Relaxed structures: NbAu4Ag

Superlattices of NbAu4Ag and TaAu4Ag were built with (001) interfaces. Each has n planes of Nb and then n of Ta, and n was varied. Each stands free: its atoms and lattice relaxed, so the two kinds of layer share one in-plane lattice. The two pure crystals are given unstrained, in the same structure.

NbAu4Ag (P4/mmm), relaxed in PBEsol (VASP):
{"group": "P4/mmm", "cell": {"a": 2.881, "c": 12.213}, "sites": [["Ag", "1d", 0.5, 0.5, 0.5], ["Au", "2g", 0, 0, 0.3349], ["Au", "2h", 0.5, 0.5, 0.1631], ["Nb", "1a", 0, 0, 0]]}

NbAu4Ag (P4/mmm), relaxed in GAM (VASP):
{"group": "P4/mmm", "cell": {"a": 2.982, "c": 12.493}, "sites": [["Ag", "1d", 0.5, 0.5, 0.5], ["Au", "2g", 0, 0, 0.3315], ["Au", "2h", 0.5, 0.5, 0.1611], ["Nb", "1a", 0, 0, 0]]}

TaNbAu8Ag2 (P4/mmm), 1 + 1 superlattice, relaxed in PBEsol (VASP) (doubtful: differences from other cells or methods may come from unequal k-meshes, smearings or other settings):
{"group": "P4/mmm", "cell": {"a": 2.891, "c": 24.275}, "sites": [["Ag", "2h", 0.5, 0.5, 0.2499], ["Au", "2g", 0, 0, 0.1673], ["Au", "2g", 0, 0, 0.3324], ["Au", "2h", 0.5, 0.5, 0.0811], ["Au", "2h", 0.5, 0.5, 0.4184], ["Nb", "1b", 0, 0, 0.5], ["Ta", "1a", 0, 0, 0]]}

TaNbAu8Ag2 (P4/mmm), 1 + 1 superlattice, relaxed in GAM (VASP) (doubtful: differences from other cells or methods may come from unequal k-meshes, smearings or other settings):
{"group": "P4/mmm", "cell": {"a": 2.967, "c": 25.204}, "sites": [["Ag", "2h", 0.5, 0.5, 0.2495], ["Au", "2g", 0, 0, 0.1651], ["Au", "2g", 0, 0, 0.3338], ["Au", "2h", 0.5, 0.5, 0.0798], ["Au", "2h", 0.5, 0.5, 0.4192], ["Nb", "1b", 0, 0, 0.5], ["Ta", "1a", 0, 0, 0]]}

TaNbAu8Ag2 (P4/mmm), 2 + 2 superlattice, relaxed in r2SCAN (VASP) (doubtful: differences from other cells or methods may come from unequal k-meshes, smearings or other settings):
{"group": "P4/mmm", "cell": {"a": 2.933, "c": 48.72}, "sites": [["Ag", "1c", 0.5, 0.5, 0], ["Ag", "1d", 0.5, 0.5, 0.5], ["Ag", "2h", 0.5, 0.5, 0.2497], ["Au", "2g", 0, 0, 0.0414], ["Au", "2g", 0, 0, 0.2083], ["Au", "2g", 0, 0, 0.291], ["Au", "2g", 0, 0, 0.4587], ["Au", "2h", 0.5, 0.5, 0.0845], ["Au", "2h", 0.5, 0.5, 0.1652], ["Au", "2h", 0.5, 0.5, 0.3341], ["Au", "2h", 0.5, 0.5, 0.4156], ["Nb", "2g", 0, 0, 0.3748], ["Ta", "2g", 0, 0, 0.1248]]}

TaNbAu8Ag2 (P4/mmm), 2 + 2 superlattice, relaxed in PBEsol (VASP) (doubtful: differences from other cells or methods may come from unequal k-meshes, smearings or other settings):
{"group": "P4/mmm", "cell": {"a": 2.909, "c": 47.989}, "sites": [["Ag", "1c", 0.5, 0.5, 0], ["Ag", "1d", 0.5, 0.5, 0.5], ["Ag", "2h", 0.5, 0.5, 0.2498], ["Au", "2g", 0, 0, 0.0413], ["Au", "2g", 0, 0, 0.2085], ["Au", "2g", 0, 0, 0.2911], ["Au", "2g", 0, 0, 0.4587], ["Au", "2h", 0.5, 0.5, 0.0843], ["Au", "2h", 0.5, 0.5, 0.1655], ["Au", "2h", 0.5, 0.5, 0.334], ["Au", "2h", 0.5, 0.5, 0.4158], ["Nb", "2g", 0, 0, 0.3749], ["Ta", "2g", 0, 0, 0.1249]]}

TaNbAu8Ag2 (P4/mmm), 2 + 2 superlattice, relaxed in GAM (VASP) (doubtful: differences from other cells or methods may come from unequal k-meshes, smearings or other settings):
{"group": "P4/mmm", "cell": {"a": 2.978, "c": 50.043}, "sites": [["Ag", "1c", 0.5, 0.5, 0], ["Ag", "1d", 0.5, 0.5, 0.5], ["Ag", "2h", 0.5, 0.5, 0.2494], ["Au", "2g", 0, 0, 0.0422], ["Au", "2g", 0, 0, 0.2072], ["Au", "2g", 0, 0, 0.2916], ["Au", "2g", 0, 0, 0.4578], ["Au", "2h", 0.5, 0.5, 0.0848], ["Au", "2h", 0.5, 0.5, 0.1646], ["Au", "2h", 0.5, 0.5, 0.3343], ["Au", "2h", 0.5, 0.5, 0.4151], ["Nb", "2g", 0, 0, 0.3747], ["Ta", "2g", 0, 0, 0.1247]]}

TaAu4Ag (P4/mmm), relaxed in PBEsol (VASP):
{"group": "P4/mmm", "cell": {"a": 2.906, "c": 12.021}, "sites": [["Ag", "1d", 0.5, 0.5, 0.5], ["Au", "2g", 0, 0, 0.3346], ["Au", "2h", 0.5, 0.5, 0.1625], ["Ta", "1a", 0, 0, 0]]}

TaAu4Ag (P4/mmm), relaxed in GAM (VASP):
{"group": "P4/mmm", "cell": {"a": 2.974, "c": 12.512}, "sites": [["Ag", "1d", 0.5, 0.5, 0.5], ["Au", "2g", 0, 0, 0.3309], ["Au", "2h", 0.5, 0.5, 0.16], ["Ta", "1a", 0, 0, 0]]}
